Relaxed structures: ZnAs2

In ZnAs2, one Zn atom in 16 (site 1 of 2) was replaced by B, Al or Ag. All runs used one cell of 48 atoms, in which the atoms and the lattice relaxed.

ZnAs2 (P21/c), relaxed in r2SCAN+D3(BJ)-ATM:
{"group": "P2_1/c", "cell": {"a": 9.234, "b": 7.65, "c": 7.977, "beta": 102.45}, "sites": [["As", "4e", 0.0669, 0.2434, 0.3929], ["As", "4e", 0.2375, 0.0126, 0.9325], ["As", "4e", 0.244, 0.0072, 0.4368], ["As", "4e", 0.3855, 0.0758, 0.2192], ["Zn", "4e", 0.0819, 0.7494, 0.8941], ["Zn", "4e", 0.3891, 0.1003, 0.7234]]}

B substituting for Zn (site 1 of 2) in ZnAs2 (P21/c), 1 in 16, relaxed in r2SCAN:
48
Lattice="-7.4713 0.01 -7.8071 1.7117 7.6355 -7.8495 1.7087 -7.6117 -7.8267" pbc="T T T"
As -4.173 -1.784 -20.419
B -4.048 1.927 -20.413
As -2.752 0.181 -20.067
Zn -1.745 -0.639 -17.791
As 0.311 0.605 -17.342
As -4.969 -1.925 -16.491
Zn -4.781 1.952 -16.505
As -4.954 5.718 -16.504
Zn -4.796 -5.702 -16.405
As -3.388 -3.717 -16.19
As -3.462 -0.074 -16.133
As -3.402 3.921 -16.098
As 1.123 0.102 -15.061
Zn -2.615 -3.128 -13.937
As -2.612 -0.634 -13.9
Zn -2.567 4.72 -13.877
Zn -0.668 0.781 -13.494
As -0.622 3.27 -13.465
As -0.586 -4.369 -13.435
As -5.879 -1.922 -12.592
Zn -5.69 1.92 -12.559
As -4.465 -3.922 -12.327
As -4.318 3.996 -12.295
As -4.306 -0.127 -12.215
As 0.306 0.097 -11.326
As 0.324 3.717 -11.256
As 0.241 -3.881 -11.18
As 1.961 1.903 -11.056
Zn 1.622 -1.897 -10.912
As -3.417 4.474 -10.072
As -3.502 -3.345 -10.033
Zn -3.366 -0.849 -10.039
As -1.399 0.585 -9.614
Zn -1.449 3.067 -9.619
Zn -1.458 -4.579 -9.509
As -5.108 -0.083 -8.391
As -0.646 3.757 -7.358
As -0.586 -3.905 -7.26
As -0.619 0.1 -7.33
Zn 0.759 -1.892 -7.028
As 0.92 1.945 -7.032
Zn 0.778 5.708 -7.037
As 1.015 -5.694 -6.769
As -4.396 -0.427 -6.083
Zn -2.335 0.789 -5.656
As -1.484 0.073 -3.423
Zn -0.085 -1.884 -3.08
As 0.064 1.882 -3.026

B substituting for Zn (site 1 of 2) in ZnAs2 (P21/c), 1 in 16, relaxed in PBEsol:
48
Lattice="-7.4249 0.0101 -7.7728 1.7068 7.6008 -7.8206 1.7043 -7.5775 -7.7981" pbc="T T T"
As -4.148 -1.778 -20.342
B -3.999 1.919 -20.327
As -2.722 0.183 -19.98
Zn -1.728 -0.633 -17.733
As 0.316 0.607 -17.274
As -4.939 -1.915 -16.427
Zn -4.747 1.946 -16.442
As -4.922 5.695 -16.442
Zn -4.761 -5.678 -16.334
As -3.357 -3.705 -16.12
As -3.427 -0.066 -16.077
As -3.371 3.899 -16.023
As 1.121 0.096 -14.99
Zn -2.598 -3.116 -13.875
As -2.585 -0.64 -13.843
Zn -2.542 4.706 -13.821
As -0.581 -4.355 -13.384
Zn -0.663 0.784 -13.442
As -0.62 3.251 -13.415
As -5.85 -1.915 -12.542
Zn -5.653 1.912 -12.507
As -4.427 -3.908 -12.282
As -4.284 3.97 -12.256
As -4.277 -0.12 -12.157
As 0.315 0.095 -11.294
As 0.326 3.702 -11.205
As 0.239 -3.86 -11.128
As 1.971 1.895 -11.014
Zn 1.617 -1.891 -10.871
As -3.471 -3.327 -9.996
Zn -3.336 -0.851 -10.003
As -3.385 4.462 -10.031
As -1.391 0.586 -9.582
Zn -1.436 3.05 -9.584
Zn -1.443 -4.561 -9.467
As -5.063 -0.077 -8.369
As -0.619 0.094 -7.296
As -0.642 3.744 -7.341
As -0.575 -3.887 -7.238
Zn 0.757 -1.882 -7.004
As 0.927 1.936 -7.005
Zn 0.779 5.68 -7.016
As 1.025 -5.673 -6.737
As -4.363 -0.429 -6.054
Zn -2.317 0.786 -5.633
As -1.475 0.069 -3.417
Zn -0.087 -1.875 -3.067
As 0.076 1.875 -3.01

B substituting for Zn (site 1 of 2) in ZnAs2 (P21/c), 1 in 16, relaxed in r2SCAN+D3(BJ)-ATM:
48
Lattice="-7.4389 0.0103 -7.7721 1.704 7.5965 -7.8143 1.7013 -7.5726 -7.7913" pbc="T T T"
As -4.156 -1.777 -20.328
B -4.028 1.919 -20.321
As -2.738 0.182 -19.974
Zn -1.739 -0.634 -17.717
As 0.307 0.6 -17.265
As -4.947 -1.915 -16.416
Zn -4.762 1.943 -16.431
As -4.932 5.69 -16.43
Zn -4.777 -5.673 -16.331
As -3.37 -3.702 -16.115
As -3.443 -0.069 -16.062
As -3.384 3.897 -16.02
As 1.114 0.099 -14.991
Zn -2.606 -3.113 -13.87
As -2.599 -0.63 -13.837
Zn -2.551 4.701 -13.813
As -0.586 -4.344 -13.373
Zn -0.669 0.781 -13.434
As -0.622 3.256 -13.404
As -5.854 -1.909 -12.535
Zn -5.664 1.911 -12.503
As -4.443 -3.902 -12.273
As -4.285 -0.12 -12.156
As -4.296 3.97 -12.243
As 0.303 0.093 -11.279
As 0.32 3.701 -11.201
As 0.236 -3.858 -11.126
As 1.952 1.894 -11.004
Zn 1.615 -1.888 -10.862
As -3.485 -3.331 -9.989
Zn -3.346 -0.849 -9.994
As -3.4 4.451 -10.027
As -1.395 0.58 -9.572
Zn -1.447 3.049 -9.576
Zn -1.453 -4.558 -9.465
As -5.081 -0.079 -8.357
As -0.621 0.096 -7.294
As -0.647 3.742 -7.328
As -0.585 -3.882 -7.231
Zn 0.755 -1.881 -6.997
As 0.916 1.936 -7
Zn 0.774 5.679 -7.007
As 1.011 -5.665 -6.739
As -4.375 -0.421 -6.054
Zn -2.326 0.786 -5.631
As -1.48 0.068 -3.412
Zn -0.086 -1.875 -3.065
As 0.065 1.872 -3.013

B substituting for Zn (site 1 of 2) in ZnAs2 (P21/c), 1 in 16, relaxed in HSE06:
48
Lattice="-7.5091 0.0093 -7.8407 1.7174 7.679 -7.8798 1.7126 -7.6543 -7.8566" pbc="T T T"
As -4.187 -1.775 -20.498
B -4.079 1.933 -20.501
As -2.78 0.194 -20.16
Zn -1.753 -0.642 -17.853
As 0.323 0.612 -17.405
As -4.984 -1.946 -16.554
Zn -4.812 1.966 -16.576
As -4.97 5.741 -16.565
Zn -4.832 -5.732 -16.47
As -3.404 -3.732 -16.268
As -3.496 -0.09 -16.187
As -3.419 3.949 -16.164
As 1.139 0.121 -15.131
Zn -2.634 -3.151 -13.993
As -2.645 -0.639 -13.964
Zn -2.582 4.755 -13.925
Zn -0.679 0.784 -13.553
As -0.579 -4.394 -13.486
As -0.614 3.29 -13.51
As -5.895 -1.938 -12.642
Zn -5.723 1.924 -12.612
As -4.512 -3.954 -12.369
As -4.325 -0.143 -12.275
As -4.355 4.036 -12.335
As 0.303 0.106 -11.363
As 0.34 3.726 -11.314
As 0.245 -3.914 -11.241
As 1.96 1.906 -11.114
Zn 1.63 -1.906 -10.953
As -3.546 -3.369 -10.078
Zn -3.376 -0.857 -10.075
As -3.454 4.5 -10.116
As -1.388 0.594 -9.651
Zn -1.459 3.089 -9.659
Zn -1.476 -4.6 -9.55
As -5.15 -0.096 -8.419
As -0.615 0.111 -7.375
As -0.652 3.769 -7.372
As -0.592 -3.94 -7.271
Zn 0.76 -1.907 -7.052
As 0.91 1.959 -7.063
Zn 0.78 5.74 -7.06
As 1.011 -5.716 -6.781
As -4.448 -0.416 -6.111
Zn -2.354 0.791 -5.684
As -1.497 0.08 -3.424
Zn -0.078 -1.891 -3.089
As 0.047 1.889 -3.042

Al substituting for Zn (site 1 of 2) in ZnAs2 (P21/c), 1 in 16, relaxed in r2SCAN:
48
Lattice="-7.517 0.0035 -7.8605 1.7262 7.6876 -7.9005 1.7265 -7.681 -7.8939" pbc="T T T"
As -4.156 -1.886 -20.565
Al -3.997 1.926 -20.543
As -2.571 -0.084 -20.198
Zn -1.71 -0.759 -17.913
As 0.288 0.593 -17.51
Zn -4.815 -5.753 -16.608
As -4.996 -1.949 -16.612
Zn -4.828 1.935 -16.559
As -4.996 5.74 -16.618
As -3.429 -3.758 -16.271
As -3.467 -0.094 -16.289
As -3.437 3.93 -16.248
As 1.112 0.083 -15.239
Zn -2.555 -3.071 -14.046
As -2.619 -0.588 -14.029
Zn -2.585 4.638 -14.004
As -0.579 -4.422 -13.561
Zn -0.634 0.774 -13.593
As -0.598 3.263 -13.566
As -5.878 -1.874 -12.67
Zn -5.719 1.92 -12.645
As -4.318 -3.719 -12.362
As -4.33 3.953 -12.36
As -4.302 -0.076 -12.308
As 0.233 0.065 -11.357
As 0.261 -3.932 -11.295
As 0.256 3.766 -11.313
Zn 1.647 -1.917 -11
As 1.776 1.897 -10.961
As -3.481 -3.272 -10.067
Zn -3.43 -0.779 -10.074
As -3.473 4.438 -10.101
Zn -1.476 -4.612 -9.636
As -1.442 0.587 -9.627
Zn -1.484 3.076 -9.646
As -5.182 -0.098 -8.422
As -0.637 -3.902 -7.378
As -0.603 0.098 -7.358
As -0.63 3.77 -7.397
As 0.925 -5.734 -7.072
Zn 0.787 -1.916 -7.071
Zn 0.788 5.75 -7.074
As 0.928 1.954 -7.044
As -4.339 -0.558 -6.159
Zn -2.34 0.778 -5.697
As -1.494 0.074 -3.449
Zn -0.079 -1.904 -3.108
As 0.064 1.89 -3.093

Al substituting for Zn (site 1 of 2) in ZnAs2 (P21/c), 1 in 16, relaxed in PBEsol:
48
Lattice="-7.4764 0.0031 -7.8291 1.7207 7.6547 -7.8723 1.7208 -7.6486 -7.8663" pbc="T T T"
As -4.137 -1.881 -20.491
Al -3.97 1.917 -20.467
As -2.543 -0.089 -20.114
Zn -1.693 -0.761 -17.849
As 0.287 0.595 -17.45
As -4.974 -1.939 -16.551
As -4.974 5.717 -16.558
Zn -4.782 -5.729 -16.546
Zn -4.795 1.927 -16.496
As -3.405 -3.746 -16.202
As -3.437 -0.089 -16.237
As -3.413 3.909 -16.179
As 1.104 0.074 -15.177
Zn -2.534 -3.055 -13.994
As -2.595 -0.589 -13.975
Zn -2.566 4.619 -13.953
As -0.576 -4.409 -13.513
Zn -0.625 0.774 -13.542
As -0.596 3.243 -13.519
As -5.853 -1.868 -12.623
Zn -5.684 1.912 -12.597
As -4.28 -3.701 -12.322
As -4.276 -0.071 -12.254
As -4.299 3.929 -12.322
As 0.233 0.059 -11.324
As 0.25 3.757 -11.263
As 0.259 -3.909 -11.246
Zn 1.643 -1.907 -10.962
As 1.772 1.89 -10.912
As -3.446 4.422 -10.062
As -3.452 -3.251 -10.027
Zn -3.409 -0.778 -10.037
Zn -1.464 -4.595 -9.601
As -1.438 0.59 -9.591
Zn -1.474 3.06 -9.609
As -5.146 -0.093 -8.398
As -0.635 -3.88 -7.361
As -0.624 3.758 -7.379
As -0.603 0.091 -7.323
As 0.927 -5.712 -7.057
Zn 0.785 -1.909 -7.046
As 0.935 1.943 -7.016
Zn 0.786 5.726 -7.05
As -4.305 -0.564 -6.134
Zn -2.325 0.777 -5.674
As -1.484 0.07 -3.444
Zn -0.078 -1.897 -3.098
As 0.075 1.884 -3.08

Al substituting for Zn (site 1 of 2) in ZnAs2 (P21/c), 1 in 16, relaxed in r2SCAN+D3(BJ)-ATM:
48
Lattice="-7.4857 0.0035 -7.8258 1.7181 7.6478 -7.8648 1.7184 -7.6412 -7.8582" pbc="T T T"
As -4.141 -1.877 -20.473
Al -3.981 1.917 -20.451
As -2.559 -0.08 -20.104
Zn -1.702 -0.757 -17.834
As 0.283 0.588 -17.432
Zn -4.797 -5.723 -16.534
As -4.977 -1.939 -16.537
Zn -4.809 1.925 -16.486
As -4.977 5.71 -16.543
As -3.413 -3.743 -16.195
As -3.45 -0.09 -16.219
As -3.422 3.905 -16.171
As 1.102 0.078 -15.168
Zn -2.543 -3.053 -13.982
As -2.608 -0.582 -13.966
Zn -2.572 4.616 -13.941
As -0.58 -4.397 -13.499
Zn -0.635 0.772 -13.532
As -0.599 3.248 -13.505
As -5.855 -1.863 -12.613
Zn -5.695 1.911 -12.589
As -4.297 -3.702 -12.309
As -4.31 3.928 -12.308
As -4.282 -0.07 -12.25
As 0.229 0.06 -11.31
As 0.25 3.751 -11.259
As 0.256 -3.907 -11.242
Zn 1.639 -1.907 -10.951
As 1.767 1.887 -10.911
As -3.457 4.412 -10.056
As -3.465 -3.257 -10.022
Zn -3.414 -0.777 -10.029
Zn -1.472 -4.59 -9.593
As -1.439 0.582 -9.583
Zn -1.481 3.058 -9.603
As -5.157 -0.093 -8.388
As -0.631 3.755 -7.368
As -0.638 -3.877 -7.349
As -0.605 0.093 -7.323
As 0.921 -5.704 -7.041
Zn 0.782 -1.905 -7.039
As 0.924 1.944 -7.012
Zn 0.783 5.722 -7.042
As -4.319 -0.554 -6.132
Zn -2.332 0.776 -5.671
As -1.49 0.069 -3.438
Zn -0.08 -1.895 -3.094
As 0.065 1.88 -3.079

Al substituting for Zn (site 1 of 2) in ZnAs2 (P21/c), 1 in 16, relaxed in HSE06:
48
Lattice="-7.5437 0.0036 -7.8948 1.7365 7.7308 -7.9391 1.7368 -7.7241 -7.9324" pbc="T T T"
As -4.148 -1.884 -20.658
Al -4.013 1.934 -20.64
As -2.573 -0.079 -20.304
Zn -1.705 -0.756 -17.993
As 0.318 0.6 -17.587
Zn -4.831 -5.782 -16.685
As -4.993 -1.968 -16.687
As -4.993 5.765 -16.692
Zn -4.843 1.95 -16.638
As -3.427 -3.771 -16.359
As -3.483 -0.107 -16.354
As -3.438 3.96 -16.329
As 1.135 0.096 -15.321
Zn -2.556 -3.094 -14.11
As -2.643 -0.596 -14.1
Zn -2.583 4.67 -14.064
Zn -0.636 0.774 -13.662
As -0.558 -4.449 -13.621
As -0.577 3.279 -13.625
As -5.881 -1.884 -12.726
Zn -5.74 1.927 -12.704
As -4.346 -3.741 -12.41
As -4.307 -0.09 -12.375
As -4.35 3.992 -12.407
As 0.275 -3.965 -11.364
As 0.234 0.073 -11.402
As 0.275 3.774 -11.382
Zn 1.664 -1.925 -11.053
As 1.779 1.9 -11.024
As -3.5 4.469 -10.154
As -3.514 -3.294 -10.12
Zn -3.432 -0.786 -10.118
Zn -1.483 -4.636 -9.687
As -1.424 0.595 -9.667
Zn -1.49 3.099 -9.695
As -5.207 -0.111 -8.454
As -0.642 -3.934 -7.399
As -0.595 0.109 -7.407
As -0.635 3.783 -7.419
As 0.921 -5.758 -7.1
Zn 0.797 -1.93 -7.105
As 0.92 1.969 -7.082
Zn 0.8 5.779 -7.107
As -4.379 -0.556 -6.192
Zn -2.352 0.779 -5.727
As -1.504 0.083 -3.453
Zn -0.071 -1.911 -3.122
As 0.05 1.896 -3.11

Ag substituting for Zn (site 1 of 2) in ZnAs2 (P21/c), 1 in 16, relaxed in r2SCAN:
48
Lattice="-7.6477 -0.0134 -7.7772 1.6975 7.7194 -7.7438 1.7013 -7.7508 -7.7739" pbc="T T T"
As -4.244 -1.942 -20.248
Ag -4.049 1.897 -20.196
As -2.647 -0.169 -19.916
Zn -1.817 -0.87 -17.702
As 0.137 0.547 -17.249
As -5.137 -2.007 -16.371
Zn -4.984 1.9 -16.383
As -5.138 5.728 -16.356
Zn -5 -5.833 -16.323
As -3.612 -0.137 -16.095
As -3.59 -3.832 -15.994
As -3.58 3.901 -16.04
As 1.04 0.054 -15.022
Zn -2.665 -3.065 -13.782
As -2.727 -0.574 -13.848
Zn -2.698 4.567 -13.809
As -0.682 -4.48 -13.369
Zn -0.718 0.753 -13.382
As -0.691 3.247 -13.356
As -5.949 -1.898 -12.477
Zn -5.842 1.909 -12.462
As -4.467 3.914 -12.161
As -4.403 -3.724 -12.148
As -4.418 -0.056 -12.147
As 0.215 -3.974 -11.137
As 0.15 0.054 -11.139
As 0.168 3.775 -11.115
Zn 1.611 -1.931 -10.842
As 1.659 1.905 -10.821
As -3.54 -3.233 -9.928
Zn -3.553 -0.753 -9.901
As -3.593 4.394 -9.917
Zn -1.58 -4.657 -9.524
Zn -1.587 3.062 -9.477
As -1.548 0.571 -9.45
As -5.328 -0.119 -8.277
As -0.683 -3.95 -7.294
As -0.665 3.782 -7.266
As -0.628 0.074 -7.234
As 0.82 -5.797 -6.944
Zn 0.758 -1.968 -6.928
As 0.879 1.947 -6.933
Zn 0.749 5.784 -6.919
As -4.372 -0.668 -6.08
Zn -2.415 0.757 -5.621
As -1.526 0.07 -3.385
Zn -0.098 -1.931 -3.076
As 0.015 1.902 -3.034

Ag substituting for Zn (site 1 of 2) in ZnAs2 (P21/c), 1 in 16, relaxed in PBEsol:
48
Lattice="-7.6099 -0.0108 -7.7415 1.6897 7.6853 -7.7115 1.693 -7.7109 -7.7359" pbc="T T T"
As -4.227 -1.927 -20.156
Ag -4.026 1.894 -20.102
As -2.638 -0.149 -19.815
Zn -1.806 -0.861 -17.617
As 0.131 0.557 -17.172
As -5.118 -1.988 -16.298
Zn -4.964 1.897 -16.311
As -5.119 5.709 -16.285
Zn -4.98 -5.798 -16.249
As -3.588 -0.122 -16.029
As -3.563 3.882 -15.961
As -3.573 -3.813 -15.912
As 1.035 0.058 -14.946
As -2.704 -0.573 -13.782
Zn -2.648 -3.044 -13.722
Zn -2.68 4.553 -13.748
As -0.687 -4.46 -13.309
Zn -0.712 0.756 -13.32
As -0.691 3.231 -13.299
As -5.926 -1.891 -12.421
Zn -5.814 1.903 -12.407
As -4.378 -3.718 -12.103
As -4.396 -0.049 -12.081
As -4.437 3.892 -12.116
As 0.208 -3.946 -11.076
As 0.151 0.053 -11.098
As 0.164 3.765 -11.056
Zn 1.595 -1.919 -10.795
As 1.667 1.901 -10.776
As -3.514 -3.213 -9.882
Zn -3.534 -0.751 -9.855
As -3.565 4.383 -9.871
Zn -1.572 -4.636 -9.478
As -1.547 0.576 -9.409
Zn -1.578 3.047 -9.434
As -5.298 -0.107 -8.246
As -0.678 -3.923 -7.271
As -0.63 0.071 -7.192
As -0.661 3.772 -7.243
As 0.832 -5.765 -6.899
Zn 0.746 -1.954 -6.898
As 0.885 1.939 -6.9
Zn 0.737 5.762 -6.89
As -4.345 -0.665 -6.048
Zn -2.405 0.76 -5.596
As -1.519 0.066 -3.381
Zn -0.106 -1.923 -3.064
As 0.026 1.896 -3.02

Ag substituting for Zn (site 1 of 2) in ZnAs2 (P21/c), 1 in 16, relaxed in r2SCAN+D3(BJ)-ATM:
48
Lattice="-7.6185 -0.0136 -7.7398 1.6885 7.6785 -7.7039 1.6924 -7.7105 -7.7345" pbc="T T T"
As -4.232 -1.929 -20.146
Ag -4.036 1.887 -20.095
As -2.636 -0.164 -19.811
Zn -1.81 -0.871 -17.609
As 0.129 0.541 -17.161
As -5.122 -1.999 -16.29
Zn -4.967 1.888 -16.305
As -5.123 5.696 -16.274
Zn -4.983 -5.803 -16.241
As -3.599 -0.134 -16.02
As -3.568 3.874 -15.957
As -3.578 -3.818 -15.908
As 1.03 0.05 -14.942
As -2.717 -0.567 -13.78
Zn -2.652 -3.045 -13.714
Zn -2.689 4.542 -13.739
As -0.685 -4.455 -13.302
Zn -0.722 0.75 -13.315
As -0.695 3.232 -13.289
As -5.928 -1.889 -12.415
Zn -5.822 1.9 -12.401
As -4.383 -3.708 -12.091
As -4.401 -0.051 -12.084
As -4.451 3.889 -12.103
As 0.208 -3.95 -11.077
As 0.144 0.047 -11.086
As 0.161 3.759 -11.056
Zn 1.598 -1.922 -10.787
As 1.648 1.894 -10.767
As -3.524 -3.218 -9.878
Zn -3.54 -0.75 -9.852
As -3.579 4.366 -9.867
Zn -1.579 -4.636 -9.477
As -1.547 0.565 -9.401
Zn -1.585 3.043 -9.429
As -5.307 -0.115 -8.24
As -0.685 -3.924 -7.262
As -0.629 0.07 -7.193
As -0.665 3.767 -7.233
As 0.815 -5.766 -6.908
Zn 0.75 -1.957 -6.892
As 0.876 1.937 -6.899
Zn 0.742 5.755 -6.882
As -4.352 -0.664 -6.052
Zn -2.41 0.756 -5.595
As -1.523 0.065 -3.372
Zn -0.101 -1.922 -3.062
As 0.015 1.891 -3.018

Ag substituting for Zn (site 1 of 2) in ZnAs2 (P21/c), 1 in 16, relaxed in HSE06:
48
Lattice="-7.6828 -0.0134 -7.8127 1.7092 7.7695 -7.7831 1.7133 -7.8013 -7.8134" pbc="T T T"
As -4.241 -1.958 -20.347
Ag -4.061 1.906 -20.293
As -2.659 -0.178 -20.028
Zn -1.819 -0.87 -17.791
As 0.163 0.55 -17.328
As -5.139 -2.019 -16.45
Zn -5.002 1.917 -16.468
Zn -5.017 -5.868 -16.394
As -5.139 5.768 -16.435
As -3.628 -0.148 -16.16
As -3.598 -3.843 -16.084
As -3.589 3.941 -16.13
As 1.054 0.06 -15.105
As -2.756 -0.58 -13.918
Zn -2.705 4.6 -13.873
Zn -2.672 -3.091 -13.844
Zn -0.726 0.755 -13.451
As -0.66 -4.509 -13.428
As -0.679 3.269 -13.419
As -5.958 -1.913 -12.535
Zn -5.872 1.918 -12.522
As -4.429 -3.744 -12.198
As -4.435 -0.07 -12.218
As -4.49 3.948 -12.209
As 0.227 -4.011 -11.2
As 0.155 0.065 -11.186
As 0.179 3.791 -11.186
Zn 1.635 -1.941 -10.897
As 1.653 1.919 -10.89
As -3.571 -3.258 -9.98
As -3.624 4.424 -9.972
Zn -3.562 -0.759 -9.949
Zn -1.586 -4.686 -9.571
As -1.533 0.575 -9.496
Zn -1.596 3.084 -9.527
As -5.351 -0.129 -8.304
As -0.686 -3.986 -7.311
As -0.622 0.085 -7.285
As -0.668 3.796 -7.292
As 0.804 -5.837 -6.971
Zn 0.776 -1.982 -6.963
As 0.869 1.961 -6.975
Zn 0.767 5.814 -6.955
As -4.41 -0.669 -6.109
Zn -2.426 0.761 -5.65
As -1.534 0.082 -3.386
Zn -0.087 -1.937 -3.092
As 0 1.913 -3.045
